Fe3GaB (Pm-3m)

Fe3GaB was built from Fe3GaN (Pm-3m) by replacing N by B.

The geometry is from PBEsol (VASP, 520 eV cutoff) under symmetry constraints. Single-point runs followed with r2SCAN (VASP).

Computing times, on virtual CPUs of a shared server
Method | k-points | One run
PBEsol (VASP) | 11×11×11 | 2.2 min on 1 CPU
r2SCAN (VASP) | 11×11×11 | 4.3 min on 1 CPU
One run is the wall time to compute the 5-atom cell from scratch, at fixed geometry with those k-points, plus any analysis of its bands, orbitals and charges, which differs between methods.

The density of states is a broadened average over interpolated bands, and can be 20% or more from the value at the Fermi level itself. Bulk Fe3GaB was computed with parallel spins. At its relaxed geometry under PBEsol, the lower of two antiparallel starts ends about 50 meV per magnetic atom higher, and no other order was tried.

The crystal is cubic (Pm-3m). Its primitive cell in extended XYZ format, in Å:
5
Lattice="3.7803 0 0 0 3.7803 0 0 0 3.7803" pbc="T T T"
B 0 0 0
Fe 1.89 0 0
Fe 0 1.89 0
Fe 0 0 1.89
Ga 1.89 1.89 1.89

Property | Method and value
Formation energy (eV/atom) | PBEsol gives −0.077
Spin moment per atom (μB) | PBEsol gives 0.82, r2SCAN gives 1.21
Volume per atom (Å³) | PBEsol gives 10.80
Density of states at E_F (states/eV per atom) | PBEsol gives 0.78, r2SCAN gives 0.81

It has no band gap in PBEsol, and the states at the Fermi level are mainly Fe d. LDA+U in the program GPAW has no result, as it didn't converge within the allowed steps.